Relaxed structures: VNbSe4

Films of VNbSe4 with (001) faces were cut to different thicknesses. Each has the bulk's composition, and bare surfaces. Indices refer to the conventional cell of the ordered crystal (P21/c). The in-plane lattice was held at the bulk's, and all atoms relaxed.

VNbSe4 (P21/c), spin-polarized, relaxed in PBEsol:
{"group": "P2_1/c", "cell": {"a": 6.5, "b": 6.372, "c": 6.5, "beta": 117.53}, "sites": [["Nb", "2a", 0, 0, 0], ["Se", "4e", 0.1118, 0.1432, 0.4014], ["Se", "4e", 0.3986, 0.6517, 0.6123], ["V", "2d", 0.5, 0, 0.5]]}

The (001) surface of VNbSe4 (P21/c), 8.6 Å film, spin-polarized, relaxed in PBEsol:
18
Lattice="6.4997 0 0 0 6.372 0 0 0 20.0585" pbc="T T F"
Se 3.574 0.991 6.566
Se 0.427 2.276 6.556
Nb 5.883 0.192 7.399
V 2.636 2.976 7.477
Se 4.691 4.149 7.639
Se 1.496 5.334 7.746
Se 2.015 2.166 9.517
Se 5.335 0.945 9.587
V 0.998 0 10.029
Nb 4.248 3.186 10.029
Se 6.481 4.206 10.541
Se 3.161 5.427 10.472
Se 0.5 1.038 12.312
Se 3.805 2.223 12.42
V 5.86 3.396 12.581
Nb 2.612 6.18 12.659
Se 1.569 4.096 13.503
Se 4.922 5.381 13.493

The (001) surface of VNbSe4 (P21/c), 11.5 Å film, spin-polarized, relaxed in PBEsol:
24
Lattice="6.4997 0 0 0 6.372 0 0 0 22.9399" pbc="T T F"
Se 0.453 2.266 6.535
Se 3.606 0.965 6.574
Nb 5.884 0.196 7.385
V 2.627 2.982 7.459
Se 4.705 4.152 7.617
Se 1.505 5.33 7.776
Se 2.078 2.166 9.511
Se 5.378 0.95 9.574
Nb 4.327 3.264 10.042
V 1.087 6.342 10.142
Se 3.252 5.474 10.629
Se 0.072 4.145 10.652
Se 0.423 0.959 12.288
Se 3.742 2.288 12.311
V 5.907 3.156 12.798
Nb 2.667 0.078 12.898
Se 1.617 4.136 13.366
Se 4.917 5.352 13.429
Se 5.489 2.144 15.164
Se 2.289 0.966 15.323
V 4.368 6.168 15.481
Nb 1.11 3.382 15.555
Se 3.389 4.151 16.366
Se 0.041 5.452 16.405
